Relaxed structures: SrZn2

Films of SrZn2 were cut with (11-20) or (10-11) faces. Each has the bulk's composition, and bare surfaces. The in-plane lattice was held at the bulk's, and all atoms relaxed.

The (11-20) surface of SrZn2 (P6/mmm), 11.1 Å film, relaxed in r2SCAN:
15
Lattice="4.302 0 0 0 7.779 0 0 0 21.9145" pbc="T T F"
Sr 0 3.889 6.495
Zn 2.151 1.246 6.628
Zn 2.151 6.533 6.628
Zn 2.151 2.63 8.738
Zn 2.151 5.149 8.738
Sr 0 0 8.797
Zn 2.151 1.299 10.957
Sr 0 3.889 10.957
Zn 2.151 6.48 10.957
Sr 0 0 13.117
Zn 2.151 2.63 13.177
Zn 2.151 5.149 13.177
Zn 2.151 1.246 15.286
Zn 2.151 6.533 15.286
Sr 0 3.889 15.42

The (11-20) surface of SrZn2 (P6/mmm), 11.1 Å film, relaxed in PBEsol:
15
Lattice="4.1937 0 0 0 7.7298 0 0 0 21.9145" pbc="T T F"
Sr 0 3.865 6.521
Zn 2.097 1.243 6.634
Zn 2.097 6.487 6.634
Sr 0 0 8.81
Zn 2.097 2.611 8.75
Zn 2.097 5.119 8.75
Zn 2.097 1.293 10.957
Sr 0 3.865 10.957
Zn 2.097 6.437 10.957
Sr 0 0 13.105
Zn 2.097 2.611 13.164
Zn 2.097 5.119 13.164
Zn 2.097 1.243 15.28
Zn 2.097 6.487 15.28
Sr 0 3.865 15.394

The (10-11) surface of SrZn2 (P6/mmm), 14.2 Å film, relaxed in r2SCAN:
15
Lattice="4.4912 0 0 -2.2456 5.7996 0 0 0 25.3281" pbc="T T F"
Sr 2.246 1.82 6.705
Zn 0 4.137 7.245
Zn 2.246 5.225 7.683
Zn 0 2.137 9.015
Zn 2.246 3.109 9.897
Sr 0 5.581 10.037
Zn 2.246 4.612 12.105
Sr 0 2.148 12.664
Zn 0 5.484 13.223
Sr 2.246 4.515 15.291
Zn 2.246 1.188 15.431
Zn 0 2.16 16.313
Zn 0 4.872 17.645
Zn 0 0.16 18.084
Sr 2.246 2.477 18.623

The (10-11) surface of SrZn2 (P6/mmm), 14.2 Å film, relaxed in PBEsol:
15
Lattice="4.4628 0 0 -2.2314 5.703 0 0 0 25.3281" pbc="T T F"
Sr 2.231 1.811 6.777
Zn 0 4.08 7.342
Zn 2.231 5.194 7.799
Zn 0 2.063 9.059
Zn 2.231 3.091 9.892
Sr 0 5.511 10.094
Zn 2.231 4.533 12.098
Sr 0 2.113 12.664
Zn 0 5.395 13.23
Sr 2.231 4.418 15.234
Zn 2.231 1.134 15.436
Zn 0 2.162 16.269
Zn 0 4.735 17.529
Zn 0 0.145 17.987
Sr 2.231 2.414 18.551
